Relaxed structures: Cd6S2SeTe3

One point defect at a time was put into Cd6S2SeTe3: Cd vacancy (site 6 of 6); Se-on-Te antisite (site 1 of 3); Se-on-Te antisite (site 2 of 3). The perfect cell has 36 atoms. Its lattice was held, and the atoms relaxed.

Cd6S2SeTe3 (P3m1), relaxed in r2SCAN+rVV10 (our DFT code):
{"group": "P3m1", "cell": {"a": 4.397, "c": 21.647}, "sites": [["Cd", "1a", 0, 0, 0.1628], ["Cd", "1a", 0, 0, 0.4919], ["Cd", "1a", 0, 0, 0.8212], ["Cd", "1b", "1/3", "2/3", 0.0031], ["Cd", "1b", "1/3", "2/3", 0.3446], ["Cd", "1b", "1/3", "2/3", 0.6739], ["S", "1a", 0, 0, 0.375], ["S", "1a", 0, 0, 0.7043], ["Se", "1a", 0, 0, 0.041], ["Te", "1b", "1/3", "2/3", 0.2141], ["Te", "1b", "1/3", "2/3", 0.5434], ["Te", "1b", "1/3", "2/3", 0.8727]]}

Cd6S2SeTe3 (P3m1), relaxed in LDA (CP2K):
{"group": "P3m1", "cell": {"a": 4.352, "c": 21.483}, "sites": [["Cd", "1a", 0, 0, 0.1625], ["Cd", "1a", 0, 0, 0.4918], ["Cd", "1a", 0, 0, 0.8212], ["Cd", "1c", "2/3", "1/3", 0.0031], ["Cd", "1c", "2/3", "1/3", 0.3445], ["Cd", "1c", "2/3", "1/3", 0.6739], ["S", "1a", 0, 0, 0.3751], ["S", "1a", 0, 0, 0.7045], ["Se", "1a", 0, 0, 0.041], ["Te", "1c", "2/3", "1/3", 0.214], ["Te", "1c", "2/3", "1/3", 0.5435], ["Te", "1c", "2/3", "1/3", 0.873]]}

A neutral Cd vacancy (site 6 of 6) in Cd6S2SeTe3 (P3m1), 36-atom cell, spin-polarized, relaxed in r2SCAN (our DFT code):
{"group": "P31m", "cell": {"a": 7.662, "c": 21.755}, "sites": [["Cd", "1a", 0, 0, 0], ["Cd", "1a", 0, 0, 0.6552], ["Cd", "2b", "1/3", "2/3", 0.3238], ["Cd", "2b", "1/3", "2/3", 0.6512], ["Cd", "2b", "1/3", "2/3", 0.9975], ["Cd", "3c", 0, 0.3125, 0.5058], ["Cd", "3c", 0, 0.335, 0.8375], ["Cd", "3c", 0, 0.3361, 0.1859], ["S", "3c", 0, 0.3307, 0.6238], ["S", "3c", 0, 0.3555, 0.2981], ["Se", "3c", 0, 0.3324, 0.959], ["Te", "1a", 0, 0, 0.1306], ["Te", "1a", 0, 0, 0.4405], ["Te", "1a", 0, 0, 0.7865], ["Te", "2b", "1/3", "2/3", 0.1274], ["Te", "2b", "1/3", "2/3", 0.4592], ["Te", "2b", "1/3", "2/3", 0.7842]]}

A neutral Cd vacancy (site 6 of 6) in Cd6S2SeTe3 (P3m1), 36-atom cell, spin-polarized, relaxed in PBEsol (our DFT code):
{"group": "P31m", "cell": {"a": 7.584, "c": 21.561}, "sites": [["Cd", "1a", 0, 0, 0.0005], ["Cd", "1a", 0, 0, 0.6552], ["Cd", "2b", "1/3", "2/3", 0.3236], ["Cd", "2b", "1/3", "2/3", 0.6505], ["Cd", "2b", "1/3", "2/3", 0.9983], ["Cd", "3c", 0, 0.3108, 0.5051], ["Cd", "3c", 0, 0.3355, 0.8376], ["Cd", "3c", 0, 0.336, 0.1868], ["S", "3c", 0, 0.3303, 0.6231], ["S", "3c", 0, 0.3512, 0.2993], ["Se", "3c", 0, 0.3326, 0.9592], ["Te", "1a", 0, 0, 0.1309], ["Te", "1a", 0, 0, 0.4379], ["Te", "1a", 0, 0, 0.7864], ["Te", "2b", "1/3", "2/3", 0.1282], ["Te", "2b", "1/3", "2/3", 0.4586], ["Te", "2b", "1/3", "2/3", 0.7836]]}

A neutral Cd vacancy (site 6 of 6) in Cd6S2SeTe3 (P3m1), 36-atom cell, spin-polarized, relaxed in r2SCAN+rVV10 (our DFT code):
{"group": "P31m", "cell": {"a": 7.616, "c": 21.647}, "sites": [["Cd", "1a", 0, 0, 0.6559], ["Cd", "1a", 0, 0, 0.9997], ["Cd", "2b", "1/3", "2/3", 0.3241], ["Cd", "2b", "1/3", "2/3", 0.6497], ["Cd", "2b", "1/3", "2/3", 0.9985], ["Cd", "3c", 0, 0.3083, 0.5049], ["Cd", "3c", 0, 0.3345, 0.1872], ["Cd", "3c", 0, 0.3366, 0.8375], ["S", "3c", 0, 0.3294, 0.623], ["S", "3c", 0, 0.3497, 0.2998], ["Se", "3c", 0, 0.3331, 0.9591], ["Te", "1a", 0, 0, 0.1302], ["Te", "1a", 0, 0, 0.4363], ["Te", "1a", 0, 0, 0.787], ["Te", "2b", "1/3", "2/3", 0.1284], ["Te", "2b", "1/3", "2/3", 0.4595], ["Te", "2b", "1/3", "2/3", 0.783]]}

A neutral Se-on-Te antisite (site 1 of 3) in Cd6S2SeTe3 (P3m1), 36-atom cell, relaxed in r2SCAN (our DFT code):
{"group": "P31m", "cell": {"a": 7.662, "c": 21.755}, "sites": [["Cd", "1a", 0, 0, 0.3257], ["Cd", "1a", 0, 0, 0.6614], ["Cd", "1a", 0, 0, 0.9982], ["Cd", "2b", "1/3", "2/3", 0.3275], ["Cd", "2b", "1/3", "2/3", 0.657], ["Cd", "2b", "1/3", "2/3", 0.9937], ["Cd", "3c", 0, 0.3171, 0.8338], ["Cd", "3c", 0, 0.3312, 0.5098], ["Cd", "3c", 0, 0.3362, 0.178], ["S", "3c", 0, 0.3308, 0.627], ["S", "3c", 0, 0.3344, 0.2953], ["Se", "1a", 0, 0, 0.7859], ["Se", "3c", 0, 0.33, 0.9564], ["Te", "1a", 0, 0, 0.1284], ["Te", "1a", 0, 0, 0.4568], ["Te", "2b", "1/3", "2/3", 0.1251], ["Te", "2b", "1/3", "2/3", 0.4586], ["Te", "2b", "1/3", "2/3", 0.7874]]}

A neutral Se-on-Te antisite (site 1 of 3) in Cd6S2SeTe3 (P3m1), 36-atom cell, relaxed in PBEsol (our DFT code):
{"group": "P31m", "cell": {"a": 7.584, "c": 21.561}, "sites": [["Cd", "1a", 0, 0, 0.3256], ["Cd", "1a", 0, 0, 0.6611], ["Cd", "1a", 0, 0, 0.9984], ["Cd", "2b", "1/3", "2/3", 0.3275], ["Cd", "2b", "1/3", "2/3", 0.657], ["Cd", "2b", "1/3", "2/3", 0.9938], ["Cd", "3c", 0, 0.3171, 0.8338], ["Cd", "3c", 0, 0.3312, 0.5099], ["Cd", "3c", 0, 0.3363, 0.1782], ["S", "3c", 0, 0.331, 0.627], ["S", "3c", 0, 0.3344, 0.2954], ["Se", "1a", 0, 0, 0.7856], ["Se", "3c", 0, 0.33, 0.9564], ["Te", "1a", 0, 0, 0.1284], ["Te", "1a", 0, 0, 0.4566], ["Te", "2b", "1/3", "2/3", 0.125], ["Te", "2b", "1/3", "2/3", 0.4585], ["Te", "2b", "1/3", "2/3", 0.7873]]}

A neutral Se-on-Te antisite (site 1 of 3) in Cd6S2SeTe3 (P3m1), 36-atom cell, relaxed in r2SCAN+rVV10 (our DFT code):
{"group": "P31m", "cell": {"a": 7.616, "c": 21.647}, "sites": [["Cd", "1a", 0, 0, 0.3253], ["Cd", "1a", 0, 0, 0.6612], ["Cd", "1a", 0, 0, 0.9986], ["Cd", "2b", "1/3", "2/3", 0.3275], ["Cd", "2b", "1/3", "2/3", 0.6569], ["Cd", "2b", "1/3", "2/3", 0.9935], ["Cd", "3c", 0, 0.3167, 0.8339], ["Cd", "3c", 0, 0.3309, 0.5099], ["Cd", "3c", 0, 0.3368, 0.1782], ["S", "3c", 0, 0.3308, 0.6272], ["S", "3c", 0, 0.3346, 0.2955], ["Se", "1a", 0, 0, 0.7855], ["Se", "3c", 0, 0.3297, 0.9564], ["Te", "1a", 0, 0, 0.1286], ["Te", "1a", 0, 0, 0.4563], ["Te", "2b", "1/3", "2/3", 0.1247], ["Te", "2b", "1/3", "2/3", 0.4586], ["Te", "2b", "1/3", "2/3", 0.7873]]}

A neutral Se-on-Te antisite (site 1 of 3) in Cd6S2SeTe3 (P3m1), 36-atom cell, relaxed in LDA (CP2K):
{"group": "P31m", "cell": {"a": 7.538, "c": 21.483}, "sites": [["Cd", "1a", 0, 0, 0.3256], ["Cd", "1a", 0, 0, 0.6617], ["Cd", "1a", 0, 0, 0.9978], ["Cd", "2b", "1/3", "2/3", 0.3274], ["Cd", "2b", "1/3", "2/3", 0.6575], ["Cd", "2b", "1/3", "2/3", 0.9934], ["Cd", "3c", 0, 0.3168, 0.834], ["Cd", "3c", 0, 0.3312, 0.5102], ["Cd", "3c", 0, 0.3362, 0.1782], ["S", "3c", 0, 0.3311, 0.6272], ["S", "3c", 0, 0.3343, 0.2952], ["Se", "1a", 0, 0, 0.7858], ["Se", "3c", 0, 0.33, 0.9563], ["Te", "1a", 0, 0, 0.1279], ["Te", "1a", 0, 0, 0.4565], ["Te", "2b", "1/3", "2/3", 0.1246], ["Te", "2b", "1/3", "2/3", 0.4583], ["Te", "2b", "1/3", "2/3", 0.7876]]}

A neutral Se-on-Te antisite (site 2 of 3) in Cd6S2SeTe3 (P3m1), 36-atom cell, relaxed in r2SCAN (our DFT code):
{"group": "P31m", "cell": {"a": 7.662, "c": 21.755}, "sites": [["Cd", "1a", 0, 0, 0.3324], ["Cd", "1a", 0, 0, 0.6564], ["Cd", "1a", 0, 0, 0.9962], ["Cd", "2b", "1/3", "2/3", 0.3276], ["Cd", "2b", "1/3", "2/3", 0.6525], ["Cd", "2b", "1/3", "2/3", 0.9983], ["Cd", "3c", 0, 0.3175, 0.5047], ["Cd", "3c", 0, 0.3309, 0.1805], ["Cd", "3c", 0, 0.3358, 0.8365], ["S", "3c", 0, 0.3302, 0.6221], ["S", "3c", 0, 0.3307, 0.2977], ["Se", "1a", 0, 0, 0.4569], ["Se", "3c", 0, 0.3346, 0.9589], ["Te", "1a", 0, 0, 0.1272], ["Te", "1a", 0, 0, 0.7869], ["Te", "2b", "1/3", "2/3", 0.1293], ["Te", "2b", "1/3", "2/3", 0.458], ["Te", "2b", "1/3", "2/3", 0.7839]]}

A neutral Se-on-Te antisite (site 2 of 3) in Cd6S2SeTe3 (P3m1), 36-atom cell, relaxed in PBEsol (our DFT code):
{"group": "P31m", "cell": {"a": 7.584, "c": 21.561}, "sites": [["Cd", "1a", 0, 0, 0.3322], ["Cd", "1a", 0, 0, 0.6563], ["Cd", "1a", 0, 0, 0.9963], ["Cd", "2b", "1/3", "2/3", 0.3276], ["Cd", "2b", "1/3", "2/3", 0.6522], ["Cd", "2b", "1/3", "2/3", 0.9985], ["Cd", "3c", 0, 0.3176, 0.5048], ["Cd", "3c", 0, 0.3308, 0.1807], ["Cd", "3c", 0, 0.336, 0.8365], ["S", "3c", 0, 0.3303, 0.6222], ["S", "3c", 0, 0.3308, 0.2978], ["Se", "1a", 0, 0, 0.4567], ["Se", "3c", 0, 0.3346, 0.9588], ["Te", "1a", 0, 0, 0.1271], ["Te", "1a", 0, 0, 0.7868], ["Te", "2b", "1/3", "2/3", 0.1293], ["Te", "2b", "1/3", "2/3", 0.4579], ["Te", "2b", "1/3", "2/3", 0.7837]]}

A neutral Se-on-Te antisite (site 2 of 3) in Cd6S2SeTe3 (P3m1), 36-atom cell, relaxed in r2SCAN+rVV10 (our DFT code):
{"group": "P31m", "cell": {"a": 7.616, "c": 21.647}, "sites": [["Cd", "1a", 0, 0, 0.3324], ["Cd", "1a", 0, 0, 0.6566], ["Cd", "1a", 0, 0, 0.9958], ["Cd", "2b", "1/3", "2/3", 0.3274], ["Cd", "2b", "1/3", "2/3", 0.6521], ["Cd", "2b", "1/3", "2/3", 0.9985], ["Cd", "3c", 0, 0.3172, 0.5048], ["Cd", "3c", 0, 0.3305, 0.1807], ["Cd", "3c", 0, 0.3364, 0.8366], ["S", "3c", 0, 0.3301, 0.6223], ["S", "3c", 0, 0.3306, 0.2979], ["Se", "1a", 0, 0, 0.4566], ["Se", "3c", 0, 0.3349, 0.9589], ["Te", "1a", 0, 0, 0.1268], ["Te", "1a", 0, 0, 0.787], ["Te", "2b", "1/3", "2/3", 0.1293], ["Te", "2b", "1/3", "2/3", 0.4579], ["Te", "2b", "1/3", "2/3", 0.7835]]}

A neutral Se-on-Te antisite (site 2 of 3) in Cd6S2SeTe3 (P3m1), 36-atom cell, relaxed in LDA (CP2K):
{"group": "P31m", "cell": {"a": 7.538, "c": 21.483}, "sites": [["Cd", "1a", 0, 0, 0.3325], ["Cd", "1a", 0, 0, 0.6561], ["Cd", "1a", 0, 0, 0.9962], ["Cd", "2b", "1/3", "2/3", 0.3279], ["Cd", "2b", "1/3", "2/3", 0.6521], ["Cd", "2b", "1/3", "2/3", 0.9983], ["Cd", "3c", 0, 0.3172, 0.5047], ["Cd", "3c", 0, 0.331, 0.1808], ["Cd", "3c", 0, 0.3359, 0.837], ["S", "3c", 0, 0.3304, 0.6222], ["S", "3c", 0, 0.331, 0.2977], ["Se", "1a", 0, 0, 0.4565], ["Se", "3c", 0, 0.3345, 0.9588], ["Te", "1a", 0, 0, 0.1268], ["Te", "1a", 0, 0, 0.7867], ["Te", "2b", "1/3", "2/3", 0.1288], ["Te", "2b", "1/3", "2/3", 0.458], ["Te", "2b", "1/3", "2/3", 0.7837]]}
